Crystal record: Nb6Co5Rh (C2/m)

Nb6Co5Rh was modelled from NbRh (P2/m) by replacing 83.3% of the Rh by Co in an ordered pattern.

How was it computed?
We optimised the atoms and lattice with plane-wave r2SCAN in VASP, keeping the symmetry. We then ran GAM (VASP) on the result. For comparison we relaxed it with PBEsol (VASP) and the machine-learned potential MACE-MPA-0.

Computing times, on virtual CPUs of a shared AMD EPYC server
Method | k-points | One run
r2SCAN (VASP) | 7×7×5 | not given
r2SCAN (GPAW) | 7×7×5 | 18 min on 8 CPUs
PBEsol (VASP) | 7×7×5 | not given
GAM (VASP) | 7×7×5 | not given
MACE-MPA-0 | n/a | under 1 s on 1 CPU
One run is the wall time to compute the 12-atom cell from scratch, at fixed geometry with those k-points, plus any analysis of its bands, orbitals and charges, which differs between methods.

A machine-learned potential finds that this structure, once disturbed, distorts and gains at least 7 meV per atom. The properties listed below are for a state with no moment on Co. GAM is a nonseparable gradient functional of the Minnesota family, made for molecules, including those with transition metals. The density of states is a broadened average over interpolated bands, and can be 20% or more from the value at the Fermi level itself.

What does the calculation predict?
Method | Formation energy (eV/atom) | Volume per atom (Å³) | Density of states within 0.4 eV of E_F (states/eV per atom)
r2SCAN | −0.028 | 14.21 | 1.02
PBEsol | −0.138 | 13.92 | 1.09
MACE-MPA-0 | −0.125 | 14.57 | n/a
GAM | n/a | n/a | 1.14

It has no band gap in r2SCAN, and the states at the Fermi level are mainly Co d and Nb d.

What is known of its stability?
At 0 K, MACE-MPA-0 finds it unstable against strain.

Where are the atoms?
data_Nb6Co5Rh
_symmetry_space_group_name_H-M 'C2/m'
_symmetry_Int_Tables_number 12
_cell_length_a 9.382
_cell_length_b 5.52
_cell_length_c 7.167
_cell_angle_alpha 90
_cell_angle_beta 113.23
_cell_angle_gamma 90
loop_
_atom_site_label
_atom_site_fract_x
_atom_site_fract_y
_atom_site_fract_z
Nb1 0.25 0.25 0
Nb2 0.061 0.253 0.3476
Rh1 0 0 0
Co1 0 0.5 0
Co2 0.2879 0 0.3271
Co3 0.213 0 0.6771